Relaxed structures: W2Se3Te

Sheets with different numbers of (001) layers were taken from layered W2Se3Te, stacked as in the bulk. Indices refer to the conventional cell of the ordered crystal (P2/m). On the hexagonal axes of the simpler crystal in which Se and Te aren't told apart, (001) is of the type {0001}. Each sheet stands free in vacuum, and its atoms and in-plane lattice relaxed.

W2Se3Te (P2/m), relaxed in r2SCAN+D3(BJ)-ATM (our DFT code):
{"group": "P2/m", "cell": {"a": 5.81, "b": 3.361, "c": 13.579, "beta": 91.01}, "sites": [["Se", "2m", 0.3186, 0, 0.1379], ["Se", "2m", 0.3269, 0, 0.3813], ["Se", "2n", 0.1707, 0.5, 0.6218], ["Te", "2n", 0.1828, 0.5, 0.8792], ["W", "2m", 0.3475, 0, 0.7407], ["W", "2n", 0.1608, 0.5, 0.2589]]}

W2Se3Te (P2/m), relaxed in LDA (SIESTA):
{"group": "P2/m", "cell": {"a": 5.747, "b": 3.328, "c": 13.167, "beta": 90.91}, "sites": [["Se", "2m", 0.3205, 0, 0.1311], ["Se", "2m", 0.3278, 0, 0.3861], ["Se", "2n", 0.1695, 0.5, 0.6164], ["Te", "2n", 0.1814, 0.5, 0.886], ["W", "2m", 0.3452, 0, 0.7413], ["W", "2n", 0.1614, 0.5, 0.2579]]}

A sheet of W2Se3Te (P2/m), 1 layer, relaxed in r2SCAN+D3(BJ) (our DFT code):
6
Lattice="3.3596 0 0 0 5.8071 0 0 0 16.605" pbc="T T F"
Te 1.68 1.09 6.533
Se 0 3.997 6.768
W 0 2.085 8.413
W 1.68 4.94 8.412
Se 1.68 1.088 10.029
Se 0 4.003 10.074

A sheet of W2Se3Te (P2/m), 1 layer, relaxed in rVV10 (our DFT code):
6
Lattice="3.409 0 0 0 5.8904 0 0 0 16.605" pbc="T T F"
Te 1.705 1.107 6.499
Se 0 4.055 6.736
W 0 2.115 8.414
W 1.705 5.011 8.412
Se 1.705 1.104 10.062
Se 0 4.061 10.106

A sheet of W2Se3Te (P2/m), 1 layer, relaxed in r2SCAN+D3(BJ)-ATM (our DFT code):
6
Lattice="3.3608 0 0 0 5.8097 0 0 0 16.605" pbc="T T F"
Te 1.68 1.091 6.534
Se 0 3.999 6.769
W 0 2.086 8.413
W 1.68 4.942 8.412
Se 1.68 1.089 10.028
Se 0 4.005 10.073

A sheet of W2Se3Te (P2/m), 1 layer, relaxed in LDA (SIESTA):
6
Lattice="3.3268 0 0 0 5.7479 0 0 0 16.605" pbc="T T F"
Te 1.663 1.079 6.51
Se 0 3.956 6.737
W 0 2.06 8.414
W 1.663 4.893 8.41
Se 1.663 1.077 10.061
Se 0 3.963 10.098

A sheet of W2Se3Te (P2/m), 2 layers, relaxed in r2SCAN+D3(BJ) (our DFT code):
12
Lattice="3.3579 0 0 0 5.8042 0 0 0 23.3435" pbc="T T F"
Te 1.679 1.089 6.551
Se 0 3.994 6.785
W 0 2.083 8.431
W 1.679 4.936 8.429
Se 1.679 1.086 10.047
Se 0 4 10.091
Se 0 2.05 13.253
Se 1.679 4.965 13.296
W 1.679 1.114 14.915
W 0 3.968 14.913
Se 0 2.057 16.558
Te 1.679 4.962 16.792

A sheet of W2Se3Te (P2/m), 2 layers, relaxed in rVV10 (our DFT code):
12
Lattice="3.4107 0 0 0 5.8934 0 0 0 23.3435" pbc="T T F"
Te 1.705 1.106 6.495
Se 0 4.055 6.73
W 0 2.115 8.409
W 1.705 5.012 8.406
Se 1.705 1.102 10.057
Se 0 4.062 10.101
Se 0 2.082 13.242
Se 1.705 5.041 13.287
W 1.705 1.132 14.938
W 0 4.029 14.935
Se 0 2.089 16.613
Te 1.705 5.038 16.849

A sheet of W2Se3Te (P2/m), 2 layers, relaxed in r2SCAN+D3(BJ)-ATM (our DFT code):
12
Lattice="3.3613 0 0 0 5.8105 0 0 0 23.3435" pbc="T T F"
Te 1.681 1.09 6.521
Se 0 3.998 6.754
W 0 2.086 8.399
W 1.681 4.941 8.397
Se 1.681 1.087 10.014
Se 0 4.005 10.059
Se 0 2.053 13.284
Se 1.681 4.97 13.329
W 1.681 1.116 14.946
W 0 3.972 14.944
Se 0 2.059 16.589
Te 1.681 4.967 16.823

A sheet of W2Se3Te (P2/m), 2 layers, relaxed in LDA (SIESTA):
12
Lattice="3.3269 0 0 0 5.7484 0 0 0 23.3435" pbc="T T F"
Te 1.663 1.078 6.601
Se 0 3.955 6.827
W 0 2.059 8.504
W 1.663 4.891 8.499
Se 1.663 1.075 10.149
Se 0 3.962 10.186
Se 0 2.031 13.158
Se 1.663 4.917 13.194
W 1.663 1.101 14.845
W 0 3.934 14.84
Se 0 2.038 16.517
Te 1.663 4.915 16.743
